Relaxed structures: Na2YScSe4

In Na2YScSe4, a fraction x of the Se atoms was replaced by S. Every composition used one cell of 8 atoms with 4 of these sites, and the atoms and the lattice relaxed.

Na2YScSe4 (P2/m), relaxed in optPBE-vdW (VASP):
{"group": "P2/m", "cell": {"a": 7.019, "b": 4.054, "c": 7.331, "beta": 108.61}, "sites": [["Na", "1a", 0, 0, 0], ["Na", "1e", 0.5, 0.5, 0], ["Sc", "1g", 0.5, 0, 0.5], ["Se", "2m", 0.2536, 0, 0.7291], ["Se", "2n", 0.269, 0.5, 0.2768], ["Y", "1f", 0, 0.5, 0.5]]}

Na2YScSe4 (P2/m), relaxed in LDA (GPAW):
{"group": "P2/m", "cell": {"a": 6.827, "b": 3.944, "c": 7.129, "beta": 108.62}, "sites": [["Na", "1a", 0, 0, 0], ["Na", "1e", 0.5, 0.5, 0], ["Sc", "1g", 0.5, 0, 0.5], ["Se", "2m", 0.2549, 0, 0.7304], ["Se", "2n", 0.2695, 0.5, 0.276], ["Y", "1f", 0, 0.5, 0.5]]}

Na2YScSe3S (Pm), relaxed in PBEsol (our DFT code):
{"group": "Pm", "cell": {"a": 6.841, "b": 3.95, "c": 7.192, "beta": 108.8}, "sites": [["Na", "1a", 0.0039, 0, 0.0007], ["Na", "1b", 0.4915, 0.5, 0.9919], ["S", "1a", 0.2518, 0, 0.7161], ["Sc", "1a", 0.4983, 0, 0.5052], ["Se", "1a", 0.7447, 0, 0.2739], ["Se", "1b", 0.2703, 0.5, 0.2769], ["Se", "1b", 0.7336, 0.5, 0.7289], ["Y", "1b", 0.0059, 0.5, 0.5063]]}

Na2YScSe3S (Pm), relaxed in HSE06 (our DFT code):
{"group": "Pm", "cell": {"a": 6.91, "b": 3.987, "c": 7.254, "beta": 108.85}, "sites": [["Na", "1a", 0.0025, 0, 0.0013], ["Na", "1b", 0.4925, 0.5, 0.9926], ["S", "1a", 0.2519, 0, 0.7147], ["Sc", "1a", 0.4981, 0, 0.5048], ["Se", "1a", 0.7454, 0, 0.2753], ["Se", "1b", 0.27, 0.5, 0.2772], ["Se", "1b", 0.7334, 0.5, 0.728], ["Y", "1b", 0.0062, 0.5, 0.5061]]}

Na2YScSe2S2 (P2/m), relaxed in PBEsol (our DFT code):
{"group": "P2/m", "cell": {"a": 6.777, "b": 3.914, "c": 7.13, "beta": 109.03}, "sites": [["Na", "1a", 0, 0, 0], ["Na", "1e", 0.5, 0.5, 0], ["S", "2m", 0.2528, 0, 0.714], ["Sc", "1g", 0.5, 0, 0.5], ["Se", "2n", 0.2667, 0.5, 0.2697], ["Y", "1f", 0, 0.5, 0.5]]}

Na2YScSe2S2 (P2/m), relaxed in optPBE-vdW (VASP):
{"group": "P2/m", "cell": {"a": 6.879, "b": 3.971, "c": 7.191, "beta": 109.11}, "sites": [["Na", "1a", 0, 0, 0], ["Na", "1e", 0.5, 0.5, 0], ["S", "2m", 0.2524, 0, 0.7157], ["Sc", "1g", 0.5, 0, 0.5], ["Se", "2n", 0.2657, 0.5, 0.2679], ["Y", "1f", 0, 0.5, 0.5]]}

Na2YScSe2S2 (P2/m), relaxed in LDA (GPAW):
{"group": "P2/m", "cell": {"a": 6.702, "b": 3.869, "c": 7.002, "beta": 109.16}, "sites": [["Na", "1a", 0, 0, 0], ["Na", "1e", 0.5, 0.5, 0], ["S", "2m", 0.2539, 0, 0.7172], ["Sc", "1g", 0.5, 0, 0.5], ["Se", "2n", 0.266, 0.5, 0.2674], ["Y", "1f", 0, 0.5, 0.5]]}

Na2YScSe2S2 (P2/m), relaxed in HSE06 (our DFT code):
{"group": "P2/m", "cell": {"a": 6.842, "b": 3.949, "c": 7.189, "beta": 109.07}, "sites": [["Na", "1a", 0, 0, 0], ["Na", "1e", 0.5, 0.5, 0], ["S", "2m", 0.2525, 0, 0.7125], ["Sc", "1g", 0.5, 0, 0.5], ["Se", "2n", 0.2666, 0.5, 0.27], ["Y", "1f", 0, 0.5, 0.5]]}

Na2YScSeS3 (Pm), relaxed in PBEsol (our DFT code):
{"group": "Pm", "cell": {"a": 6.705, "b": 3.872, "c": 7.026, "beta": 108.86}, "sites": [["Na", "1a", 0.0097, 0, 0.0068], ["Na", "1b", 0.4932, 0.5, 0.002], ["S", "1a", 0.2514, 0, 0.716], ["S", "1a", 0.7447, 0, 0.2766], ["S", "1b", 0.2714, 0.5, 0.2803], ["Sc", "1a", 0.4952, 0, 0.4937], ["Se", "1b", 0.7336, 0.5, 0.7301], ["Y", "1b", 0.0008, 0.5, 0.4945]]}

Na2YScSeS3 (Pm), relaxed in HSE06 (our DFT code):
{"group": "Pm", "cell": {"a": 6.768, "b": 3.906, "c": 7.084, "beta": 108.89}, "sites": [["Na", "1a", 0.0091, 0, 0.0063], ["Na", "1b", 0.4938, 0.5, 0.0021], ["S", "1a", 0.251, 0, 0.7148], ["S", "1a", 0.7452, 0, 0.2781], ["S", "1b", 0.2712, 0.5, 0.2806], ["Sc", "1a", 0.4952, 0, 0.494], ["Se", "1b", 0.7335, 0.5, 0.7295], ["Y", "1b", 0.001, 0.5, 0.4946]]}

Na2YScS4 (P2/m), relaxed in PBEsol (our DFT code):
{"group": "P2/m", "cell": {"a": 6.636, "b": 3.833, "c": 6.934, "beta": 108.61}, "sites": [["Na", "1a", 0, 0, 0], ["Na", "1e", 0.5, 0.5, 0], ["S", "2m", 0.2535, 0, 0.7249], ["S", "2n", 0.2714, 0.5, 0.2811], ["Sc", "1g", 0.5, 0, 0.5], ["Y", "1f", 0, 0.5, 0.5]]}

Na2YScS4 (P2/m), relaxed in optPBE-vdW (VASP):
{"group": "P2/m", "cell": {"a": 6.727, "b": 3.886, "c": 6.989, "beta": 108.71}, "sites": [["Na", "1a", 0, 0, 0], ["Na", "1e", 0.5, 0.5, 0], ["S", "2m", 0.2533, 0, 0.7265], ["S", "2n", 0.2702, 0.5, 0.2792], ["Sc", "1g", 0.5, 0, 0.5], ["Y", "1f", 0, 0.5, 0.5]]}

Na2YScS4 (P2/m), relaxed in LDA (GPAW):
{"group": "P2/m", "cell": {"a": 6.563, "b": 3.791, "c": 6.813, "beta": 108.74}, "sites": [["Na", "1a", 0, 0, 0], ["Na", "1e", 0.5, 0.5, 0], ["S", "2m", 0.2545, 0, 0.7277], ["S", "2n", 0.2707, 0.5, 0.2786], ["Sc", "1g", 0.5, 0, 0.5], ["Y", "1f", 0, 0.5, 0.5]]}

Na2YScS4 (P2/m), relaxed in HSE06 (our DFT code):
{"group": "P2/m", "cell": {"a": 6.696, "b": 3.865, "c": 6.988, "beta": 108.63}, "sites": [["Na", "1a", 0, 0, 0], ["Na", "1e", 0.5, 0.5, 0], ["S", "2m", 0.253, 0, 0.7239], ["S", "2n", 0.2714, 0.5, 0.2818], ["Sc", "1g", 0.5, 0, 0.5], ["Y", "1f", 0, 0.5, 0.5]]}
